Ni3CdGe4O8 (Pm)

This crystal was modelled from Mg3CdZn4O8 (Pm; itself made from MgZnO2 by substitution) by replacing Zn by Ge, then replacing Mg by Ni.

Method
Structure relaxed by PBE in a DFT program. Also run on that structure: r2SCAN+rVV10.

Computing times, on virtual CPUs of a shared Intel Xeon (Granite Rapids) server
Method | k-points | One run
PBE | 4×9×3 | 2 min on 8 CPUs
r2SCAN+rVV10 | 4×9×3 | 12 min on 2 CPUs
HSE06 | 2×5×2 | 5.4 min on 8 CPUs
One run is the wall time to compute the 16-atom cell from scratch, at fixed geometry with those k-points, plus any analysis of its bands, orbitals and charges, which differs between methods.

A machine-learned potential finds that this structure, once disturbed, distorts and gains at least 69 meV per atom. The density of states is a broadened average over interpolated bands, and can be 20% or more from the value at the Fermi level itself. Bulk Ni3CdGe4O8 was computed with parallel spins. At its relaxed geometry under PBE, the lower of two antiparallel starts ends about 25 meV per magnetic atom lower, so the moment, gap and stability given are not the ground state's.

Structure
The crystal is monoclinic (Pm). Its primitive cell in POSCAR format:
Ni3CdGe4O8
1.0
8.5115 0 0.0072
0 -3.1129 0
-0.7797 0 -8.6314
O Ni Ge Cd
8 3 4 1
Direct
0.504 0.5 0.6208
0.0107 0.5 0.798
0.7798 0 0.6238
0.0471 0 0.411
0.8052 0.5 0.1824
0.1881 0.5 0.1402
0.2477 0 0.7001
0.7075 0 0.9271
0.7826 0.5 0.8255
0.0178 0 0.6344
0.0282 0.5 0.2911
0.2164 0.5 0.9006
0.3758 0 0.5468
0.6929 0.5 0.4997
0.6801 0 0.1315
0.3722 0 0.2229

Properties
Property | PBE | r2SCAN+rVV10
Formation energy (eV/atom) | −0.779 | n/a
Spin moment per atom (μB) | 0.37 | 0.38
Volume per atom (Å³) | 14.29 | n/a
Density of states within 0.4 eV of E_F (states/eV per atom) | 0.31 | 0.13

It has no band gap in PBE, and the states at the Fermi level are mainly Ni d. The machine-learned potential MACE-MPA-0 has no result, as it relaxes the crystal to another structure.